Relaxed structures: CdIn2Te4

In CdIn2Te4, every Cd atom was replaced by Ca or Zn. Each began in the structure of CdIn2Te4, and the atoms and the lattice relaxed within its symmetry.

CdIn2Te4 (I-4), relaxed in PBEsol:
{"group": "I-4", "cell": {"a": 6.234, "c": 12.421}, "sites": [["Cd", "2a", 0, 0, 0], ["In", "2b", 0, 0, 0.5], ["In", "2d", 0, 0.5, 0.75], ["Te", "8g", 0.2201, 0.2775, 0.3609]]}

ZnIn2Te4 (I-4), relaxed in PBEsol:
{"group": "I-4", "cell": {"a": 6.102, "c": 12.306}, "sites": [["In", "2b", 0, 0, 0.5], ["In", "2d", 0, 0.5, 0.75], ["Te", "8g", 0.2082, 0.7313, 0.1337], ["Zn", "2a", 0, 0, 0]]}

ZnIn2Te4 (I-4), held on the lattice of CdIn2Te4, relaxed in PBEsol:
{"group": "I-4", "cell": {"a": 6.234, "c": 12.421}, "sites": [["In", "2b", 0, 0, 0.5], ["In", "2d", 0, 0.5, 0.75], ["Te", "8g", 0.2152, 0.7373, 0.1315], ["Zn", "2a", 0, 0, 0]]}
